Relaxed structures: MgZn5O6

A uniaxial stress strained MgZn5O6 along [0001]. Positive strain is tensile. Indices refer to the conventional cell of the ordered crystal (P-3m1). On the cubic axes of the simpler crystal in which Mg and Zn aren't told apart, [0001] is of the type <111>. The atoms and the rest of the lattice relaxed, so that the only stress is the imposed one.

MgZn5O6 (P-3m1), relaxed in r2SCAN (our DFT code):
{"group": "P-3m1", "cell": {"a": 3.012, "c": 14.736}, "sites": [["Mg", "1a", 0, 0, 0], ["O", "2c", 0, 0, 0.2488], ["O", "2d", "1/3", "2/3", 0.4163], ["O", "2d", "1/3", "2/3", 0.9197], ["Zn", "1b", 0, 0, 0.5], ["Zn", "2d", "1/3", "2/3", 0.1651], ["Zn", "2d", "1/3", "2/3", 0.6675]]}

MgZn5O6 (P-3m1), relaxed in PBEsol (our DFT code):
{"group": "P-3m1", "cell": {"a": 3.012, "c": 14.723}, "sites": [["Mg", "1a", 0, 0, 0], ["O", "2c", 0, 0, 0.2488], ["O", "2d", "1/3", "2/3", 0.4163], ["O", "2d", "1/3", "2/3", 0.9195], ["Zn", "1b", 0, 0, 0.5], ["Zn", "2d", "1/3", "2/3", 0.1652], ["Zn", "2d", "1/3", "2/3", 0.6674]]}

MgZn5O6 (P-3m1), relaxed in r2SCAN+D4 (our DFT code):
{"group": "P-3m1", "cell": {"a": 3.003, "c": 14.694}, "sites": [["Mg", "1a", 0, 0, 0], ["O", "2c", 0, 0, 0.2488], ["O", "2d", "1/3", "2/3", 0.4163], ["O", "2d", "1/3", "2/3", 0.9198], ["Zn", "1b", 0, 0, 0.5], ["Zn", "2d", "1/3", "2/3", 0.1651], ["Zn", "2d", "1/3", "2/3", 0.6674]]}

MgZn5O6 (P-3m1), -0.5% uniaxial strain along [0001], relaxed in r2SCAN (our DFT code):
{"group": "P-3m1", "cell": {"a": 3.016, "c": 14.662}, "sites": [["Mg", "1a", 0, 0, 0], ["O", "2c", 0, 0, 0.2488], ["O", "2d", "1/3", "2/3", 0.4163], ["O", "2d", "1/3", "2/3", 0.9196], ["Zn", "1b", 0, 0, 0.5], ["Zn", "2d", "1/3", "2/3", 0.1651], ["Zn", "2d", "1/3", "2/3", 0.6674]]}

MgZn5O6 (P-3m1), -0.5% uniaxial strain along [0001], relaxed in PBEsol (our DFT code):
{"group": "P-3m1", "cell": {"a": 3.017, "c": 14.649}, "sites": [["Mg", "1a", 0, 0, 0], ["O", "2c", 0, 0, 0.2489], ["O", "2d", "1/3", "2/3", 0.4163], ["O", "2d", "1/3", "2/3", 0.9194], ["Zn", "1b", 0, 0, 0.5], ["Zn", "2d", "1/3", "2/3", 0.1652], ["Zn", "2d", "1/3", "2/3", 0.6674]]}

MgZn5O6 (P-3m1), -0.5% uniaxial strain along [0001], relaxed in mBEEF (VASP):
{"group": "P-3m1", "cell": {"a": 3.038, "c": 14.733}, "sites": [["Mg", "1a", 0, 0, 0], ["O", "2c", 0, 0, 0.2479], ["O", "2d", "1/3", "2/3", 0.4162], ["O", "2d", "1/3", "2/3", 0.9212], ["Zn", "1b", 0, 0, 0.5], ["Zn", "2d", "1/3", "2/3", 0.1635], ["Zn", "2d", "1/3", "2/3", 0.6676]]}

MgZn5O6 (P-3m1), +0.5% uniaxial strain along [0001], relaxed in r2SCAN (our DFT code):
{"group": "P-3m1", "cell": {"a": 3.008, "c": 14.81}, "sites": [["Mg", "1a", 0, 0, 0], ["O", "2c", 0, 0, 0.2487], ["O", "2d", "1/3", "2/3", 0.4162], ["O", "2d", "1/3", "2/3", 0.9197], ["Zn", "1b", 0, 0, 0.5], ["Zn", "2d", "1/3", "2/3", 0.165], ["Zn", "2d", "1/3", "2/3", 0.6675]]}

MgZn5O6 (P-3m1), +0.5% uniaxial strain along [0001], relaxed in PBEsol (our DFT code):
{"group": "P-3m1", "cell": {"a": 3.008, "c": 14.796}, "sites": [["Mg", "1a", 0, 0, 0], ["O", "2c", 0, 0, 0.2488], ["O", "2d", "1/3", "2/3", 0.4163], ["O", "2d", "1/3", "2/3", 0.9195], ["Zn", "1b", 0, 0, 0.5], ["Zn", "2d", "1/3", "2/3", 0.1651], ["Zn", "2d", "1/3", "2/3", 0.6674]]}

MgZn5O6 (P-3m1), +1% uniaxial strain along [0001], relaxed in r2SCAN (our DFT code):
{"group": "P-3m1", "cell": {"a": 3.004, "c": 14.883}, "sites": [["Mg", "1a", 0, 0, 0], ["O", "2c", 0, 0, 0.2487], ["O", "2d", "1/3", "2/3", 0.4162], ["O", "2d", "1/3", "2/3", 0.9198], ["Zn", "1b", 0, 0, 0.5], ["Zn", "2d", "1/3", "2/3", 0.165], ["Zn", "2d", "1/3", "2/3", 0.6675]]}

MgZn5O6 (P-3m1), +1% uniaxial strain along [0001], relaxed in PBEsol (our DFT code):
{"group": "P-3m1", "cell": {"a": 3.004, "c": 14.87}, "sites": [["Mg", "1a", 0, 0, 0], ["O", "2c", 0, 0, 0.2487], ["O", "2d", "1/3", "2/3", 0.4163], ["O", "2d", "1/3", "2/3", 0.9196], ["Zn", "1b", 0, 0, 0.5], ["Zn", "2d", "1/3", "2/3", 0.1651], ["Zn", "2d", "1/3", "2/3", 0.6675]]}

MgZn5O6 (P-3m1), +1% uniaxial strain along [0001], relaxed in r2SCAN+D4 (our DFT code):
{"group": "P-3m1", "cell": {"a": 2.995, "c": 14.841}, "sites": [["Mg", "1a", 0, 0, 0], ["O", "2c", 0, 0, 0.2487], ["O", "2d", "1/3", "2/3", 0.4162], ["O", "2d", "1/3", "2/3", 0.9198], ["Zn", "1b", 0, 0, 0.5], ["Zn", "2d", "1/3", "2/3", 0.165], ["Zn", "2d", "1/3", "2/3", 0.6675]]}

MgZn5O6 (P-3m1), +1% uniaxial strain along [0001], other dimensions held, relaxed in r2SCAN (our DFT code):
{"group": "P-3m1", "cell": {"a": 3.012, "c": 14.883}, "sites": [["Mg", "1a", 0, 0, 0], ["O", "2c", 0, 0, 0.2487], ["O", "2d", "1/3", "2/3", 0.4163], ["O", "2d", "1/3", "2/3", 0.9197], ["Zn", "1b", 0, 0, 0.5], ["Zn", "2d", "1/3", "2/3", 0.1651], ["Zn", "2d", "1/3", "2/3", 0.6675]]}

MgZn5O6 (P-3m1), +1% uniaxial strain along [0001], other dimensions held, relaxed in PBEsol (our DFT code):
{"group": "P-3m1", "cell": {"a": 3.012, "c": 14.87}, "sites": [["Mg", "1a", 0, 0, 0], ["O", "2c", 0, 0, 0.2488], ["O", "2d", "1/3", "2/3", 0.4163], ["O", "2d", "1/3", "2/3", 0.9195], ["Zn", "1b", 0, 0, 0.5], ["Zn", "2d", "1/3", "2/3", 0.1651], ["Zn", "2d", "1/3", "2/3", 0.6674]]}

MgZn5O6 (P-3m1), +1% uniaxial strain along [0001], other dimensions held, relaxed in mBEEF (VASP):
{"group": "P-3m1", "cell": {"a": 3.035, "c": 14.955}, "sites": [["Mg", "1a", 0, 0, 0], ["O", "2c", 0, 0, 0.2478], ["O", "2d", "1/3", "2/3", 0.416], ["O", "2d", "1/3", "2/3", 0.9211], ["Zn", "1b", 0, 0, 0.5], ["Zn", "2d", "1/3", "2/3", 0.1638], ["Zn", "2d", "1/3", "2/3", 0.6681]]}
